Hexagonal ZrFeGa from first principles

This crystal was derived from ZrCoGa (P-62m) by replacing Co by Fe.

How was it computed?
The geometry is from PBEsol (GPAW, 650 eV cutoff) under symmetry constraints. Values from the machine-learned potential MACE-MPA-0 and r2SCAN (VASP) follow a separate relaxation.

Computing times, on virtual CPUs of a shared AMD EPYC server
Method | k-points | One run
PBEsol (GPAW) | 6×6×10 | 2.3 min on 4 CPUs
r2SCAN (VASP) | 6×6×10 | not given
MACE-MPA-0 | n/a | under 1 s on 1 CPU
One run is the wall time to compute the 9-atom cell from scratch, at fixed geometry with those k-points, plus any analysis of its bands, orbitals and charges, which differs between methods.

The properties listed below are for a state with no moment on Fe. The density of states is a broadened average over interpolated bands, and can be 20% or more from the value at the Fermi level itself.

Where are the atoms?
Hexagonal, P-62m (No. 189), with a = 6.969 Å, c = 3.234 Å
Fe 1a (0, 0, 0), 2d (1/3, 2/3, 1/2)
Ga 3g (0, 0.2671, 1/2)
Zr 3f (0, 0.5997, 0)

What does the calculation predict?
Formation energy (eV/atom): PBEsol gives −0.436, MACE-MPA-0 gives −0.371, r2SCAN gives −0.239
Volume per atom (Å³): PBEsol gives 15.11, MACE-MPA-0 gives 15.77, r2SCAN gives 15.34
Bulk modulus (GPa): MACE-MPA-0 gives 122
Density of states within 0.4 eV of E_F (states/eV per atom): PBEsol gives 0.95, r2SCAN gives 0.86

It has no band gap in PBEsol, and the states at the Fermi level are mainly Fe d.

What is known of its stability?
At 0 K, MACE-MPA-0 finds no imaginary vibration in a supercell of 36 atoms.